Relaxed structures: Ti2VSi3

Biaxial strain was applied to Ti2VSi3 in the (010) plane. Positive strain is tensile. Indices refer to the conventional cell of the ordered crystal (Amm2). The atoms and the rest of the lattice relaxed, so that the only stress is the imposed one.

Ti2VSi3 (Amm2), relaxed in AM05 (VASP):
{"group": "Amm2", "cell": {"a": 3.543, "b": 3.73, "c": 12.329}, "sites": [["Si", "2a", 0, 0, 0.4217], ["Si", "2a", 0, 0, 0.7419], ["Si", "2b", 0.5, 0, 0.5865], ["Ti", "2a", 0, 0, 0.0847], ["Ti", "2b", 0.5, 0, 0.909], ["V", "2b", 0.5, 0, 0.2562]]}

Ti2VSi3 (Amm2), relaxed in LDA (CP2K):
{"group": "Amm2", "cell": {"a": 3.511, "b": 3.705, "c": 12.296}, "sites": [["Si", "2a", 0, 0, 0.4222], ["Si", "2a", 0, 0, 0.741], ["Si", "2b", 0.5, 0, 0.5868], ["Ti", "2a", 0, 0, 0.0845], ["Ti", "2b", 0.5, 0, 0.9085], ["V", "2b", 0.5, 0, 0.257]]}

Ti2VSi3 (Amm2), -1% biaxial strain in the (010) plane, relaxed in r2SCAN (VASP):
{"group": "Amm2", "cell": {"a": 3.529, "b": 3.779, "c": 12.36}, "sites": [["Si", "2a", 0, 0, 0.423], ["Si", "2a", 0, 0, 0.74], ["Si", "2b", 0.5, 0, 0.5867], ["Ti", "2a", 0, 0, 0.0846], ["Ti", "2b", 0.5, 0, 0.9083], ["V", "2b", 0.5, 0, 0.2574]]}

Ti2VSi3 (Amm2), -1% biaxial strain in the (010) plane, relaxed in PBEsol (ABINIT):
{"group": "Amm2", "cell": {"a": 3.507, "b": 3.778, "c": 12.268}, "sites": [["Si", "2a", 0, 0, 0.4227], ["Si", "2a", 0, 0, 0.7413], ["Si", "2b", 0.5, 0, 0.5857], ["Ti", "2a", 0, 0, 0.0851], ["Ti", "2b", 0.5, 0, 0.9086], ["V", "2b", 0.5, 0, 0.2566]]}

Ti2VSi3 (Amm2), -1% biaxial strain in the (010) plane, relaxed in AM05 (VASP):
{"group": "Amm2", "cell": {"a": 3.508, "b": 3.767, "c": 12.208}, "sites": [["Si", "2a", 0, 0, 0.422], ["Si", "2a", 0, 0, 0.7419], ["Si", "2b", 0.5, 0, 0.586], ["Ti", "2a", 0, 0, 0.0851], ["Ti", "2b", 0.5, 0, 0.9091], ["V", "2b", 0.5, 0, 0.2559]]}

Ti2VSi3 (Amm2), -1% biaxial strain in the (010) plane, relaxed in LDA (CP2K):
{"group": "Amm2", "cell": {"a": 3.476, "b": 3.743, "c": 12.173}, "sites": [["Si", "2a", 0, 0, 0.4226], ["Si", "2a", 0, 0, 0.7412], ["Si", "2b", 0.5, 0, 0.5862], ["Ti", "2a", 0, 0, 0.0849], ["Ti", "2b", 0.5, 0, 0.9086], ["V", "2b", 0.5, 0, 0.2565]]}

Ti2VSi3 (Amm2), -0.5% biaxial strain in the (010) plane, relaxed in r2SCAN (VASP):
{"group": "Amm2", "cell": {"a": 3.547, "b": 3.76, "c": 12.423}, "sites": [["Si", "2a", 0, 0, 0.4228], ["Si", "2a", 0, 0, 0.74], ["Si", "2b", 0.5, 0, 0.5872], ["Ti", "2a", 0, 0, 0.0843], ["Ti", "2b", 0.5, 0, 0.9082], ["V", "2b", 0.5, 0, 0.2576]]}

Ti2VSi3 (Amm2), -0.5% biaxial strain in the (010) plane, relaxed in PBEsol (ABINIT):
{"group": "Amm2", "cell": {"a": 3.524, "b": 3.759, "c": 12.33}, "sites": [["Si", "2a", 0, 0, 0.4226], ["Si", "2a", 0, 0, 0.7413], ["Si", "2b", 0.5, 0, 0.586], ["Ti", "2a", 0, 0, 0.0849], ["Ti", "2b", 0.5, 0, 0.9085], ["V", "2b", 0.5, 0, 0.2567]]}

Ti2VSi3 (Amm2), -0.5% biaxial strain in the (010) plane, relaxed in AM05 (VASP):
{"group": "Amm2", "cell": {"a": 3.526, "b": 3.748, "c": 12.27}, "sites": [["Si", "2a", 0, 0, 0.4219], ["Si", "2a", 0, 0, 0.7419], ["Si", "2b", 0.5, 0, 0.5863], ["Ti", "2a", 0, 0, 0.0849], ["Ti", "2b", 0.5, 0, 0.909], ["V", "2b", 0.5, 0, 0.2561]]}

Ti2VSi3 (Amm2), -0.5% biaxial strain in the (010) plane, relaxed in LDA (CP2K):
{"group": "Amm2", "cell": {"a": 3.494, "b": 3.724, "c": 12.235}, "sites": [["Si", "2a", 0, 0, 0.4224], ["Si", "2a", 0, 0, 0.7411], ["Si", "2b", 0.5, 0, 0.5865], ["Ti", "2a", 0, 0, 0.0847], ["Ti", "2b", 0.5, 0, 0.9085], ["V", "2b", 0.5, 0, 0.2568]]}

Ti2VSi3 (Amm2), +0.5% biaxial strain in the (010) plane, relaxed in r2SCAN (VASP):
{"group": "Amm2", "cell": {"a": 3.583, "b": 3.727, "c": 12.548}, "sites": [["Si", "2a", 0, 0, 0.4221], ["Si", "2a", 0, 0, 0.7398], ["Si", "2b", 0.5, 0, 0.5883], ["Ti", "2a", 0, 0, 0.0837], ["Ti", "2b", 0.5, 0, 0.9083], ["V", "2b", 0.5, 0, 0.2579]]}

Ti2VSi3 (Amm2), +0.5% biaxial strain in the (010) plane, relaxed in PBEsol (ABINIT):
{"group": "Amm2", "cell": {"a": 3.56, "b": 3.723, "c": 12.454}, "sites": [["Si", "2a", 0, 0, 0.4222], ["Si", "2a", 0, 0, 0.7412], ["Si", "2b", 0.5, 0, 0.5867], ["Ti", "2a", 0, 0, 0.0845], ["Ti", "2b", 0.5, 0, 0.9084], ["V", "2b", 0.5, 0, 0.257]]}

Ti2VSi3 (Amm2), +0.5% biaxial strain in the (010) plane, relaxed in AM05 (VASP):
{"group": "Amm2", "cell": {"a": 3.561, "b": 3.712, "c": 12.393}, "sites": [["Si", "2a", 0, 0, 0.4214], ["Si", "2a", 0, 0, 0.7419], ["Si", "2b", 0.5, 0, 0.5869], ["Ti", "2a", 0, 0, 0.0844], ["Ti", "2b", 0.5, 0, 0.9089], ["V", "2b", 0.5, 0, 0.2564]]}

Ti2VSi3 (Amm2), +0.5% biaxial strain in the (010) plane, relaxed in LDA (CP2K):
{"group": "Amm2", "cell": {"a": 3.529, "b": 3.687, "c": 12.358}, "sites": [["Si", "2a", 0, 0, 0.422], ["Si", "2a", 0, 0, 0.741], ["Si", "2b", 0.5, 0, 0.5872], ["Ti", "2a", 0, 0, 0.0842], ["Ti", "2b", 0.5, 0, 0.9084], ["V", "2b", 0.5, 0, 0.2572]]}

Ti2VSi3 (Amm2), +1% biaxial strain in the (010) plane, relaxed in r2SCAN (VASP):
{"group": "Amm2", "cell": {"a": 3.601, "b": 3.711, "c": 12.61}, "sites": [["Si", "2a", 0, 0, 0.4216], ["Si", "2a", 0, 0, 0.7397], ["Si", "2b", 0.5, 0, 0.5889], ["Ti", "2a", 0, 0, 0.0833], ["Ti", "2b", 0.5, 0, 0.9083], ["V", "2b", 0.5, 0, 0.2581]]}

Ti2VSi3 (Amm2), +1% biaxial strain in the (010) plane, relaxed in PBEsol (ABINIT):
{"group": "Amm2", "cell": {"a": 3.578, "b": 3.705, "c": 12.516}, "sites": [["Si", "2a", 0, 0, 0.4219], ["Si", "2a", 0, 0, 0.7412], ["Si", "2b", 0.5, 0, 0.5871], ["Ti", "2a", 0, 0, 0.0842], ["Ti", "2b", 0.5, 0, 0.9084], ["V", "2b", 0.5, 0, 0.2572]]}

Ti2VSi3 (Amm2), +1% biaxial strain in the (010) plane, relaxed in AM05 (VASP):
{"group": "Amm2", "cell": {"a": 3.579, "b": 3.694, "c": 12.455}, "sites": [["Si", "2a", 0, 0, 0.4212], ["Si", "2a", 0, 0, 0.7418], ["Si", "2b", 0.5, 0, 0.5873], ["Ti", "2a", 0, 0, 0.0842], ["Ti", "2b", 0.5, 0, 0.9089], ["V", "2b", 0.5, 0, 0.2566]]}

Ti2VSi3 (Amm2), +1% biaxial strain in the (010) plane, relaxed in LDA (CP2K):
{"group": "Amm2", "cell": {"a": 3.546, "b": 3.669, "c": 12.419}, "sites": [["Si", "2a", 0, 0, 0.4217], ["Si", "2a", 0, 0, 0.7409], ["Si", "2b", 0.5, 0, 0.5877], ["Ti", "2a", 0, 0, 0.0839], ["Ti", "2b", 0.5, 0, 0.9084], ["V", "2b", 0.5, 0, 0.2574]]}

Ti2VSi3 (Amm2), +1% biaxial strain in the (010) plane, other dimensions held, relaxed in r2SCAN (VASP):
{"group": "Amm2", "cell": {"a": 3.601, "b": 3.743, "c": 12.61}, "sites": [["Si", "2a", 0, 0, 0.4221], ["Si", "2a", 0, 0, 0.7396], ["Si", "2b", 0.5, 0, 0.5885], ["Ti", "2a", 0, 0, 0.0836], ["Ti", "2b", 0.5, 0, 0.908], ["V", "2b", 0.5, 0, 0.2582]]}

Ti2VSi3 (Amm2), +1% biaxial strain in the (010) plane, other dimensions held, relaxed in PBEsol (ABINIT):
{"group": "Amm2", "cell": {"a": 3.578, "b": 3.741, "c": 12.516}, "sites": [["Si", "2a", 0, 0, 0.4223], ["Si", "2a", 0, 0, 0.7411], ["Si", "2b", 0.5, 0, 0.5868], ["Ti", "2a", 0, 0, 0.0845], ["Ti", "2b", 0.5, 0, 0.9081], ["V", "2b", 0.5, 0, 0.2573]]}

Ti2VSi3 (Amm2), +1% biaxial strain in the (010) plane, other dimensions held, relaxed in AM05 (VASP):
{"group": "Amm2", "cell": {"a": 3.579, "b": 3.729, "c": 12.455}, "sites": [["Si", "2a", 0, 0, 0.4216], ["Si", "2a", 0, 0, 0.7417], ["Si", "2b", 0.5, 0, 0.587], ["Ti", "2a", 0, 0, 0.0844], ["Ti", "2b", 0.5, 0, 0.9087], ["V", "2b", 0.5, 0, 0.2567]]}

Ti2VSi3 (Amm2), +1% biaxial strain in the (010) plane, other dimensions held, relaxed in LDA (CP2K):
{"group": "Amm2", "cell": {"a": 3.546, "b": 3.705, "c": 12.419}, "sites": [["Si", "2a", 0, 0, 0.4221], ["Si", "2a", 0, 0, 0.7408], ["Si", "2b", 0.5, 0, 0.5873], ["Ti", "2a", 0, 0, 0.0842], ["Ti", "2b", 0.5, 0, 0.9081], ["V", "2b", 0.5, 0, 0.2575]]}
